Tetragonal Sc2SeI4 from first principles

This crystal was derived from Tl2SeI4 (I4/mmm) by replacing Tl by Sc.

The geometry is from r2SCAN (our DFT code, 500 eV cutoff) under symmetry constraints. Values from PBEsol (VASP), the machine-learned potential PET-OMAD-S and LDA (GPAW) follow a separate relaxation.

Computing times, on virtual CPUs of a shared AMD EPYC server
Method | k-points | One run
r2SCAN (our DFT code) | 6×6×6 | 42 s on 1 CPU
r2SCAN (VASP) | 6×6×6 | not given
PBEsol (VASP) | 6×6×6 | not given
LDA (GPAW) | 6×6×6 | not given
HSE06 (our DFT code) | 3×3×3 | 56 s on 1 CPU
PET-OMAD-S | n/a | under 1 s on 1 CPU
One run is the wall time to compute the 7-atom cell from scratch, at fixed geometry with those k-points, plus any analysis of its bands, orbitals and charges, which differs between methods.

A machine-learned potential finds that this structure, once disturbed, distorts and gains at least 970 meV per atom. The formation energy's elemental references include the I2 molecule. The density of states is a broadened average over interpolated bands, and can be 20% or more from the value at the Fermi level itself.

The crystal is tetragonal (I4/mmm). Its primitive cell in extended XYZ format, in Å:
7
Lattice="-3.8507 3.8507 3.593 3.8507 -3.8507 3.593 3.8507 3.8507 -3.593" pbc="T T T"
Se 0 0 0
I 2.123 2.123 0
I 1.728 1.728 3.593
I 1.728 -1.728 3.593
I -1.728 1.728 3.593
Sc 0 3.851 1.797
Sc 3.851 0 1.797

Property | Method and value
Formation energy (eV/atom) | r2SCAN gives −0.398, PBEsol gives −0.435, PET-OMAD-S gives −0.381, LDA gives −0.588
Volume per atom (Å³) | r2SCAN gives 30.44, PBEsol gives 28.48, PET-OMAD-S gives 28.85, LDA gives 27.67
Density of states at E_F (states/eV per atom) | r2SCAN gives 1.10, PBEsol gives 1.17, LDA gives 1.16
Highest phonon at Γ (cm⁻¹) | PBEsol gives 142, PET-OMAD-S gives 134

It has no band gap in r2SCAN.

At 0 K, PBEsol finds it unstable, with imaginary vibration at the zone centre (down to 100i cm⁻¹).